Relaxed structures: GeBiSbS4

One point defect at a time was put into GeBiSbS4: Ge vacancy; Sb-on-Ge antisite. The perfect cell has 28 atoms. Its lattice was held, and the atoms relaxed.

A neutral Ge vacancy in GeBiSbS4 (R3m), 28-atom cell, relaxed in rev-vdW-DF2 (VASP):
27
Lattice="7.8198 0 0 3.9099 -6.7721 0 0 -4.5148 -12.6215" pbc="T T T"
S 9.772 -10.182 -10.994
S 3.921 -6.779 -10.967
S 7.803 -6.779 -10.967
S 5.862 -10.131 -10.947
Bi 3.912 -9.026 -9.012
Bi 7.813 -9.026 -9.012
Bi 1.952 -5.653 -9.012
Bi 5.862 -5.655 -9.048
S 5.862 -7.898 -7.512
S 9.772 -7.889 -7.48
S 3.896 -4.52 -7.521
S 7.829 -4.52 -7.521
S 5.862 -3.521 -4.838
S 1.952 -3.268 -4.845
Ge 5.862 -5.722 -4.655
S 3.936 -6.68 -4.614
S 7.788 -6.68 -4.614
Ge 3.678 -2.27 -3.679
Ge 8.047 -2.27 -3.679
S 3.89 -4.525 -1.576
S 7.835 -4.525 -1.576
S 1.952 -1.188 -1.641
S 5.862 -1.09 -1.577
Sb 3.878 -6.771 -0.152
Sb 7.847 -6.771 -0.152
Sb 1.952 -3.413 -0.125
Sb 5.862 -3.405 -0.083

A neutral Sb-on-Ge antisite in GeBiSbS4 (R3m), 28-atom cell, relaxed in rev-vdW-DF2 (VASP):
{"group": "R3m", "cell": {"a": 7.82, "c": 37.864}, "sites": [["Bi", "3a", 0, 0, 0.4289], ["Bi", "9b", 0.0004, 0.5002, 0.4286], ["Ge", "9b", 0.0052, 0.5026, 0.5694], ["S", "3a", 0, 0, 0.1348], ["S", "3a", 0, 0, 0.2909], ["S", "3a", 0, 0, 0.7096], ["S", "3a", 0, 0, 0.8716], ["S", "9b", 0.0051, 0.5025, 0.8699], ["S", "9b", 0.167, 0.334, 0.0427], ["S", "9b", 0.1671, 0.3343, 0.4682], ["S", "9b", 0.168, 0.3361, 0.6238], ["Sb", "3a", 0, 0, 0.5681], ["Sb", "3a", 0, 0, 0.9974], ["Sb", "9b", 0.0012, 0.5006, 0.9969]]}
